Relaxed structures: Zn2STe

In Zn2STe, every Zn atom was replaced by Mg or Cu. Each began in the structure of Zn2STe, and the atoms and the lattice relaxed within its symmetry.

Zn2STe (R3m), relaxed in BEEF-vdW (VASP):
{"group": "R3m", "cell": {"a": 4.146, "c": 40.701}, "sites": [["S", "3a", 0, 0, 0.3497], ["S", "3a", 0, 0, 0.9415], ["Te", "3a", 0, 0, 0.1009], ["Te", "3a", 0, 0, 0.5256], ["Zn", "3a", 0, 0, 0.1664], ["Zn", "3a", 0, 0, 0.4079], ["Zn", "3a", 0, 0, 0.5915], ["Zn", "3a", 0, 0, 0.9998]]}

Zn2STe (R3m), relaxed in vdW-DF-C09 (SIESTA):
{"group": "R3m", "cell": {"a": 4.084, "c": 40.179}, "sites": [["S", "3a", 0, 0, 0.349], ["S", "3a", 0, 0, 0.9415], ["Te", "3a", 0, 0, 0.1007], ["Te", "3a", 0, 0, 0.5263], ["Zn", "3a", 0, 0, 0], ["Zn", "3a", 0, 0, 0.1663], ["Zn", "3a", 0, 0, 0.407], ["Zn", "3a", 0, 0, 0.5925]]}

Mg2STe (R3m), relaxed in r2SCAN (our DFT code):
{"group": "R3m", "cell": {"a": 4.282, "c": 42.112}, "sites": [["Mg", "3a", 0, 0, 0.0001], ["Mg", "3a", 0, 0, 0.1665], ["Mg", "3a", 0, 0, 0.4065], ["Mg", "3a", 0, 0, 0.5929], ["S", "3a", 0, 0, 0.3486], ["S", "3a", 0, 0, 0.9419], ["Te", "3a", 0, 0, 0.1002], ["Te", "3a", 0, 0, 0.5266]]}

Mg2STe (R3m), relaxed in PBEsol (our DFT code):
{"group": "R3m", "cell": {"a": 4.266, "c": 41.957}, "sites": [["Mg", "3a", 0, 0, 0.4068], ["Mg", "3a", 0, 0, 0.5937], ["Mg", "3a", 0, 0, 0.8335], ["Mg", "3a", 0, 0, 0.9998], ["S", "3a", 0, 0, 0.0581], ["S", "3a", 0, 0, 0.6518], ["Te", "3a", 0, 0, 0.4732], ["Te", "3a", 0, 0, 0.8998]]}

Mg2STe (R3m), relaxed in BEEF-vdW (VASP):
{"group": "R3m", "cell": {"a": 4.315, "c": 42.558}, "sites": [["Mg", "3a", 0, 0, 0], ["Mg", "3a", 0, 0, 0.4071], ["Mg", "3a", 0, 0, 0.5936], ["Mg", "3a", 0, 0, 0.8336], ["S", "3a", 0, 0, 0.058], ["S", "3a", 0, 0, 0.6513], ["Te", "3a", 0, 0, 0.4734], ["Te", "3a", 0, 0, 0.8998]]}

Mg2STe (R3m), relaxed in HSE06 (our DFT code):
{"group": "R3m", "cell": {"a": 4.279, "c": 42.115}, "sites": [["Mg", "3a", 0, 0, 0.0001], ["Mg", "3a", 0, 0, 0.1664], ["Mg", "3a", 0, 0, 0.4065], ["Mg", "3a", 0, 0, 0.5929], ["S", "3a", 0, 0, 0.3486], ["S", "3a", 0, 0, 0.9419], ["Te", "3a", 0, 0, 0.1002], ["Te", "3a", 0, 0, 0.5266]]}

Cu2STe (R3m), relaxed in r2SCAN (our DFT code):
{"group": "R3m", "cell": {"a": 3.8, "c": 39.59}, "sites": [["Cu", "3a", 0, 0, 0.0014], ["Cu", "3a", 0, 0, 0.4054], ["Cu", "3a", 0, 0, 0.5966], ["Cu", "3a", 0, 0, 0.8346], ["S", "3a", 0, 0, 0.0589], ["S", "3a", 0, 0, 0.6519], ["Te", "3a", 0, 0, 0.4706], ["Te", "3a", 0, 0, 0.8974]]}

Cu2STe (R3m), relaxed in PBEsol (our DFT code):
{"group": "R3m", "cell": {"a": 3.753, "c": 39.406}, "sites": [["Cu", "3a", 0, 0, 0.1653], ["Cu", "3a", 0, 0, 0.4029], ["Cu", "3a", 0, 0, 0.5948], ["Cu", "3a", 0, 0, 0.9986], ["S", "3a", 0, 0, 0.3478], ["S", "3a", 0, 0, 0.9412], ["Te", "3a", 0, 0, 0.1027], ["Te", "3a", 0, 0, 0.53]]}

Cu2STe (R3m), relaxed in BEEF-vdW (VASP):
{"group": "R3m", "cell": {"a": 3.859, "c": 40.555}, "sites": [["Cu", "3a", 0, 0, 0.0015], ["Cu", "3a", 0, 0, 0.405], ["Cu", "3a", 0, 0, 0.5972], ["Cu", "3a", 0, 0, 0.8349], ["S", "3a", 0, 0, 0.0588], ["S", "3a", 0, 0, 0.6519], ["Te", "3a", 0, 0, 0.4703], ["Te", "3a", 0, 0, 0.8973]]}

Cu2STe (R3m), relaxed in HSE06 (our DFT code):
{"group": "R3m", "cell": {"a": 3.771, "c": 40.464}, "sites": [["Cu", "3a", 0, 0, 0.1648], ["Cu", "3a", 0, 0, 0.4023], ["Cu", "3a", 0, 0, 0.5945], ["Cu", "3a", 0, 0, 0.9984], ["S", "3a", 0, 0, 0.3479], ["S", "3a", 0, 0, 0.9416], ["Te", "3a", 0, 0, 0.103], ["Te", "3a", 0, 0, 0.5306]]}

Cu2STe (R3m), relaxed in vdW-DF-C09 (SIESTA):
{"group": "R3m", "cell": {"a": 3.792, "c": 40.004}, "sites": [["Cu", "3a", 0, 0, 0.1649], ["Cu", "3a", 0, 0, 0.4016], ["Cu", "3a", 0, 0, 0.596], ["Cu", "3a", 0, 0, 0.9988], ["S", "3a", 0, 0, 0.3469], ["S", "3a", 0, 0, 0.9416], ["Te", "3a", 0, 0, 0.1025], ["Te", "3a", 0, 0, 0.531]]}
